Relaxed structures: Fe5PtPd2Ni2

The amount of Pb in Fe5PtPd2Ni2 was varied, by putting it in place of one Pd atom (site 1 of 2) in cells of 40 and 20 atoms. In each cell the atoms and the lattice relaxed.

Fe5PtPd2Ni2 (P4mm), spin-polarized, relaxed in r2SCAN+rVV10:
{"group": "P4mm", "cell": {"a": 2.648, "c": 18.042}, "sites": [["Fe", "1a", 0, 0, 0.0055], ["Fe", "1a", 0, 0, 0.216], ["Fe", "1a", 0, 0, 0.3998], ["Fe", "1a", 0, 0, 0.5839], ["Fe", "1a", 0, 0, 0.7948], ["Ni", "1b", 0.5, 0.5, 0.3084], ["Ni", "1b", 0.5, 0.5, 0.491], ["Pd", "1b", 0.5, 0.5, 0.1108], ["Pd", "1b", 0.5, 0.5, 0.9005], ["Pt", "1b", 0.5, 0.5, 0.6893]]}

Pb substituting for Pd (site 1 of 2) in Fe5PtPd2Ni2 (P4mm), 12.5% Pb, spin-polarized, relaxed in r2SCAN:
{"group": "I4mm", "cell": {"a": 5.329, "c": 36.666}, "sites": [["Fe", "8c", 0.2411, 0.2411, 0.7496], ["Fe", "8c", 0.2417, 0.2417, 0.8612], ["Fe", "8c", 0.2474, 0.2474, 0.4514], ["Fe", "8c", 0.2484, 0.2484, 0.1459], ["Fe", "8c", 0.2496, 0.2496, 0.0419], ["Ni", "2a", 0, 0, 0.4057], ["Ni", "2a", 0, 0, 0.4966], ["Ni", "2a", 0, 0, 0.9082], ["Ni", "2a", 0, 0, 0.9957], ["Ni", "4b", 0, 0.5, 0.4067], ["Ni", "4b", 0, 0.5, 0.4962], ["Pb", "2a", 0, 0, 0.3055], ["Pd", "2a", 0, 0, 0.1989], ["Pd", "2a", 0, 0, 0.6966], ["Pd", "2a", 0, 0, 0.8054], ["Pd", "4b", 0, 0.5, 0.1981], ["Pd", "4b", 0, 0.5, 0.3051], ["Pt", "2a", 0, 0, 0.0938], ["Pt", "2a", 0, 0, 0.594], ["Pt", "4b", 0, 0.5, 0.0938]]}

Pb substituting for Pd (site 1 of 2) in Fe5PtPd2Ni2 (P4mm), 12.5% Pb, spin-polarized, relaxed in PBEsol:
{"group": "I4mm", "cell": {"a": 5.239, "c": 36.459}, "sites": [["Fe", "8c", 0.242, 0.242, 0.7499], ["Fe", "8c", 0.2423, 0.2423, 0.8606], ["Fe", "8c", 0.2487, 0.2487, 0.4511], ["Fe", "8c", 0.2487, 0.2487, 0.1464], ["Fe", "8c", 0.2499, 0.2499, 0.5421], ["Ni", "2a", 0, 0, 0.4048], ["Ni", "2a", 0, 0, 0.4965], ["Ni", "2a", 0, 0, 0.9064], ["Ni", "2a", 0, 0, 0.9963], ["Ni", "4b", 0, 0.5, 0.4055], ["Ni", "4b", 0, 0.5, 0.4964], ["Pb", "2a", 0, 0, 0.3053], ["Pd", "2a", 0, 0, 0.1993], ["Pd", "2a", 0, 0, 0.6975], ["Pd", "2a", 0, 0, 0.8052], ["Pd", "4b", 0, 0.5, 0.1986], ["Pd", "4b", 0, 0.5, 0.3051], ["Pt", "2a", 0, 0, 0.0942], ["Pt", "2a", 0, 0, 0.5945], ["Pt", "4b", 0, 0.5, 0.0942]]}

Pb substituting for Pd (site 1 of 2) in Fe5PtPd2Ni2 (P4mm), 25% Pb, spin-polarized, relaxed in r2SCAN:
20
Lattice="-2.6727 2.6727 0 -2.6727 -2.6727 0 2.6727 0 18.5418" pbc="T T T"
Pd -1.336 1.336 2.028
Pb -1.336 -1.336 2.059
Fe -2.673 0 4.232
Fe 0 0 4.232
Ni -1.336 -1.336 5.891
Ni -1.336 1.336 5.884
Fe -2.673 0 7.522
Fe 0 0 7.522
Ni -1.336 -1.336 9.163
Ni -1.336 1.336 9.156
Fe -2.673 0 10.835
Fe 0 0 10.835
Pt -1.336 -1.336 12.728
Pt -1.336 1.336 12.728
Fe -2.673 0 14.631
Fe 0 0 14.631
Pd -1.336 -1.336 16.543
Pd -1.336 1.336 16.523
Fe -2.673 0 18.41
Fe 0 0 18.41

Pb substituting for Pd (site 1 of 2) in Fe5PtPd2Ni2 (P4mm), 25% Pb, spin-polarized, relaxed in PBEsol:
20
Lattice="-2.6335 2.6335 0 -2.6335 -2.6335 0 2.6335 0 18.3415" pbc="T T T"
Pb -1.317 -1.317 2.038
Pd -1.317 1.317 2.011
Fe -2.633 0 4.153
Fe 0 0 4.153
Ni -1.317 -1.317 5.773
Ni -1.317 1.317 5.76
Fe -2.633 0 7.419
Fe 0 0 7.419
Ni -1.317 -1.317 9.062
Ni -1.317 1.317 9.066
Fe -2.633 0 10.716
Fe 0 0 10.716
Pt -1.317 -1.317 12.606
Pt -1.317 1.317 12.609
Fe -2.633 0 14.497
Fe 0 0 14.497
Pd -1.317 -1.317 16.398
Pd -1.317 1.317 16.375
Fe -2.633 0 18.244
Fe 0 0 18.244

Pb substituting for Pd (site 1 of 2) in Fe5PtPd2Ni2 (P4mm), 25% Pb, spin-polarized, relaxed in r2SCAN+rVV10:
20
Lattice="-2.662 2.662 0 -2.662 -2.662 0 2.662 0 18.4624" pbc="T T T"
Pb -1.331 -1.331 2.049
Pd -1.331 1.331 2.019
Fe -2.662 0 4.205
Fe 0 0 4.205
Ni -1.331 -1.331 5.857
Ni -1.331 1.331 5.85
Fe -2.662 0 7.486
Fe 0 0 7.486
Ni -1.331 -1.331 9.124
Ni -1.331 1.331 9.118
Fe -2.662 0 10.788
Fe 0 0 10.788
Pt -1.331 -1.331 12.676
Pt -1.331 1.331 12.677
Fe -2.662 0 14.574
Fe 0 0 14.574
Pd -1.331 -1.331 16.476
Pd -1.331 1.331 16.457
Fe -2.662 0 18.338
Fe 0 0 18.338
